Orthorhombic KAlCrO4 from first principles

The starting structure is that of CsAlTiO4 (Imm2), with Ti replaced by Cr, and Cs replaced by K.

Method
VASP relaxed the atoms and the lattice in PBE+U, with PBE PAW potentials (O, Al, K_sv, Cr_pv), a 520 eV cutoff, Gaussian smearing of 0.05 eV, U = 3.7 eV on Cr d and 5×5×5 k-points along the computed cell's own vectors. r2SCAN was run once at that geometry, with no U, from the same starting spins. Its potential for Cr has the 3p shell in the core. The spins are collinear and spin–orbit coupling is left out, so no moment has an orbital part. An atom's moment is the part within a sphere round it, so the atoms' moments needn't add up to the cell's. In a test, such moments on V to Ni lay typically 0.2 to 0.4 μB from measured ordered moments. In a test, a search of spin orders like the one below ended with antiparallel spins for three in four known antiferromagnets, and with parallel ones for seven in eight ferromagnets.

Computing times, on virtual CPUs of a shared server
Method | k-points | Work | Runs | Total CPU time
PBE+U (VASP) | 5×5×5 | 1 cell of 14 atoms, relaxed | 6 | 3.8 h
r2SCAN (VASP) | 5×5×5 | 1 cell of 14 atoms, fixed geometry | 1 | 29 min
A total includes any relaxation, mostly from another method's geometry, and further runs for band edges, spin states, other properties or references, whose cells and meshes can differ.

A machine-learned potential finds that the relaxed structure, once disturbed, distorts and gains about 16 meV per atom or more. The PBE+U formation energy is against the pure elements, each relaxed by the same method but with no U on Cr. It includes the fitted corrections of Wang et al. (2021) that the Materials Project uses: −0.687 eV for each O and −1.999 eV for each Cr. In a test on known compounds, such values lay typically 0.05 eV per atom from measured enthalpies, and over 0.18 in one case of ten. It doesn't show whether the crystal is stable against other compounds.

Structure
The crystal is orthorhombic, Imm2 (No. 44), with a = 5.694 Å, b = 8.539 Å, c = 9.766 Å. These and the sites are of the conventional cell, and the computed one has 14 atoms.

Element | Site | Position | Spin moment in PBE+U (μB) | Spin moment in r2SCAN (μB)
O | 8e | 0.2429, 0.2164, 0.2391 | −0.02 | 0.00
O | 4d | 0, 0.1918, 0.4876 | −0.01 | 0.02
O | 2b | 0, 1/2, 0.3582 | 0.00 | 0.00
O | 2a | 0, 0, 0.7406 | −0.02 | 0.01
Al | 4d | 0, 0.2992, 0.3318 | 0.01 | 0.01
K | 2b | 1/2, 0, 0.4053 | 0.00 | 0.00
K | 2a | 0, 0, 0.0636 | 0.00 | 0.00
Cr | 4d | 0, 0.1946, 0.6684 | 1.99 | 1.88

Results
Property | Method and value
Net spin moment of the 14-atom cell | PBE+U gives 4.00 μB, r2SCAN gives 3.99 μB
Formation energy | PBE+U gives −2.501 eV/atom
Volume | PBE+U gives 16.96 Å³ per atom

In PBE+U the state given has parallel spins, and a gap at the computed k-points. Its spins started with sizes of 4 μB on Cr. The crystal was first relaxed from a start with parallel spins, and two other patterns of signs were then tried at that geometry. The first state is the one given. The nearest other had antiparallel spins that cancel, and lay within 1 meV per atom of Cr of it, above or below. So small a difference leaves the true order open. The relaxation kept the symmetry of the atoms and their starting spins. Any distortions of under 0.02 Å were then averaged out.